Relaxed structures: GeTe

In GeTe, every Te atom was replaced by S or Se. Each began in the structure of GeTe, and the atoms and the lattice relaxed within its symmetry.

GeSe (R3m), relaxed in PBE (CP2K):
{"group": "R3m", "cell": {"a": 3.981, "c": 10.41}, "sites": [["Ge", "3a", 0, 0, 0.0069], ["Se", "3a", 0, 0, 0.4721]]}
